Crystal record: CrFe4Ir4 (I4/mmm)

This crystal was built from Fe5Ir4 (I4/mmm) by replacing 20% of the Fe by Cr in an ordered pattern.

How was it computed?
r2SCAN: meta-GGA DFT (our DFT code), gave the structure
MACE-MPA-0: machine-learned potential, relaxed for itself
mBEEF: meta-GGA DFT (VASP), at the r2SCAN geometry

Computing times, on virtual CPUs of a shared AMD EPYC server
Method | k-points | One run
r2SCAN (our DFT code) | 9×9×9 | 2.4 min on 1 CPU
mBEEF (VASP) | 9×9×9 | not given
MACE-MPA-0 | n/a | under 1 s on 1 CPU
PBEsol+DMFT (w2dynamics) | 10×10×10 | not given
One run is the wall time to compute the 9-atom cell from scratch, at fixed geometry with those k-points, plus any analysis of its bands, orbitals and charges, which differs between methods. DMFT's k-points and times are for primitive cells, which can have fewer atoms, and one run covers its bands and all the iterations of its loop.

r2SCAN tends to overstate a metal's moments. mBEEF is a meta-GGA that was fitted to molecules, solids and adsorption together. The density of states is a broadened average over interpolated bands, and can be 20% or more from the value at the Fermi level itself. Bulk CrFe4Ir4 was computed with parallel spins. At its relaxed geometry under PBEsol, the lower of two antiparallel starts ends about 20 meV per magnetic atom higher, and no other order was tried. That test may not hold for r2SCAN, which finds much larger moments.

What does the calculation predict?
Property | Method and value
Formation energy (eV/atom) | MACE-MPA-0 gives −0.021
Spin moment per atom (μB) | mBEEF gives 1.59
Volume per atom (Å³) | MACE-MPA-0 gives 13.17
Bulk modulus (GPa) | MACE-MPA-0 gives 202
Density of states within 0.4 eV of E_F (states/eV per atom) | mBEEF gives 1.05

Dynamical mean-field theory (PBEsol+DMFT in w2dynamics; U = 4.5 eV and J = 0.7 eV on Cr d; U = 6.6 eV and J = 0.82 eV on Fe d) describes the paramagnet at 600 K. Such results depend on U and J. The paramagnet is a metal whose quasiparticles are damped, so its mass enhancement is rough. It has a mass enhancement of 2.9 and unscreened d moments of up to 1.6 μB.

What is known of its stability?
At 0 K, PBEsol in our DFT code finds no imaginary vibration at the zone centre.

Where are the atoms?
The crystal is tetragonal (I4/mmm). Its primitive cell in POSCAR format:
CrFe4Ir4
1.0
0 1.8647 -5.6772
0 1.8647 5.6772
5.6772 -1.8647 0
Cr Fe Ir
1 4 4
Direct
0 0 0
0 0.3297 0.3297
0 0.6703 0.6703
0.3297 0 0.3297
0.6703 0 0.6703
0.3346 0.3346 0.6692
0.6654 0.6654 0.3308
0.3346 0.6654 0
0.6654 0.3346 0